Crystal record: PrNi4C4 (P42/n)

The starting structure is that of TbIr4B4 (P42/n), with Tb replaced by Pr, Ir replaced by Ni, and B replaced by C.

Method
VASP relaxed the atoms and the lattice in PBE, with PBE PAW potentials (C, Ni_pv, Pr_3), a 520 eV cutoff, Gaussian smearing of 0.1 eV and 4×4×7 k-points along the computed cell's own vectors. The spins are collinear and spin–orbit coupling is left out, so no moment has an orbital part. An atom's moment is the part within a sphere round it, so the atoms' moments needn't add up to the cell's.

Computing times, on virtual CPUs of a shared Intel Xeon server
Method | k-points | Work | Runs | Total CPU time
PBE (VASP) | 4×4×7 | 1 cell of 18 atoms, relaxed | 6 | 85 min
A total includes any relaxation, mostly from another method's geometry, and further runs for band edges, spin states, other properties or references, whose cells and meshes can differ.

A machine-learned potential finds that the relaxed structure, once disturbed, distorts and gains about 91 meV per atom or more. The 4f electrons of Pr are frozen in the core, as in Pr³⁺, so no computed moment includes theirs. By Hund's rules the free ion has 3.2 μB, from spin and orbit together, and a crystal's field can lower that. The PBE formation energy is against the pure elements, each relaxed by the same method, and has no fitted corrections. In a test on known compounds, such values lay typically 0.05 eV per atom from measured enthalpies, and over 0.18 in one case of ten.

Structure
The crystal is tetragonal (P42/n). Its 18-atom cell in fractional coordinates:
a, b, c = 7.163, 7.163, 3.727 Å; α, β, γ = 90°, 90°, 90°
C 0.2834 0.8199 0.8606
C 0.7166 0.1801 0.8606
C 0.1801 0.2834 0.1394
C 0.8199 0.7166 0.1394
C 0.6801 0.7834 0.3606
C 0.3199 0.2166 0.3606
C 0.7834 0.3199 0.6394
C 0.2166 0.6801 0.6394
Ni 0.659 0.9075 0.8281
Ni 0.341 0.0925 0.8281
Ni 0.9075 0.341 0.1719
Ni 0.0925 0.659 0.1719
Ni 0.4075 0.841 0.3281
Ni 0.5925 0.159 0.3281
Ni 0.159 0.4075 0.6719
Ni 0.841 0.5925 0.6719
Pr 0.5 0.5 0
Pr 0 0 0.5

Spin moments in μB, without the 4f electrons of Pr, in the same order of atoms:
PBE: 0.00 0.00 0.00 0.00 0.00 0.00 0.00 0.00 0.00 0.00 0.00 0.00 0.00 0.00 0.00 0.00 0.00 0.00

Results
Property | Method and value
Net spin moment of the 18-atom cell, without the 4f electrons of Pr | PBE gives 0.00 μB
Formation energy | PBE gives 0.141 eV/atom
Volume | PBE gives 10.62 Å³ per atom

In PBE the state given has no atom with a moment of 0.1 μB or more, and no gap or one of under 0.1 eV. Its spins started with sizes of 1.5 μB on Ni. The crystal was first relaxed from a start with parallel spins, and two other patterns of signs were then tried at that geometry. Both ended with much the same moments as the first. An order that wasn't tried may lie lower. The relaxation kept the symmetry of the atoms and their starting spins. Any distortions of under 0.02 Å were then averaged out.

As the formation energy is positive, the crystal is unstable against its elements in this method.